Cubic Cd4In6O12Te from first principles

This crystal was built from Sr4Al6O12Te (I-43m) by replacing Al by In, then replacing Sr by Cd.

r2SCAN: meta-GGA DFT (our DFT code), gave the structure
HSE06: hybrid DFT (VASP), at the r2SCAN geometry
PBEsol: plane-wave DFT (our DFT code), relaxed for itself

Computing times, on virtual CPUs of a shared Intel Xeon server
Method | k-points | One run
r2SCAN (our DFT code) | 3×3×3 | 2.1 min on 1 CPU
PBEsol (our DFT code) | 3×3×3 | 48 s on 1 CPU
r2SCAN+D3(BJ)-ATM (our DFT code) | 3×3×3 | 51 s on 2 CPUs
HSE06 (VASP) | 2×2×2 | not given
DSH (our DFT code) | 2×2×2 | 2.2 min on 2 CPUs
One run is the wall time to compute the 23-atom cell from scratch, at fixed geometry with those k-points, plus any analysis of its bands, orbitals and charges, which differs between methods. One run of DSH (our DFT code) leaves out the run for its permittivity.

Spin-orbit coupling is left out of the properties listed below, though the crystal holds Te.

The crystal is cubic (I-43m). Its primitive cell in POSCAR format:
Cd4In6O12Te
1.0
-4.8732 4.8732 4.8732
4.8732 -4.8732 4.8732
4.8732 4.8732 -4.8732
O In Cd Te
12 6 4 1
Direct
0.2736 0.7489 0.7489
0 0.5247 0.2511
0.7264 0.4753 0.4753
0 0.2511 0.5247
0.5247 0.2511 0
0.7489 0.7489 0.2736
0.2511 0.5247 0
0.4753 0.4753 0.7264
0.5247 0 0.2511
0.4753 0.7264 0.4753
0.2511 0 0.5247
0.7489 0.2736 0.7489
0.75 0.25 0.5
0.25 0.5 0.75
0.25 0.75 0.5
0.75 0.5 0.25
0.5 0.25 0.75
0.5 0.75 0.25
0.3343 0 0
0 0.3343 0
0.6657 0.6657 0.6657
0 0 0.3343
0 0 0

At 0 K, r2SCAN finds no imaginary vibration at the zone centre.

Property | r2SCAN | HSE06 | PBEsol
Band gap (eV) | 1.31 | 2.12 | 0.82
Formation energy (eV/atom) | −1.379 | n/a | −1.200
Volume per atom (Å³) | 20.13 | n/a | 19.94
Mean static permittivity | 9.2 | n/a | n/a

In r2SCAN the gap is direct; the valence edge is mainly O p and Te p. The hybrid DSH in our DFT code disagrees on the band gap, giving 3.05 eV. TM in the program VASP has no result, as it failed a test of convergence.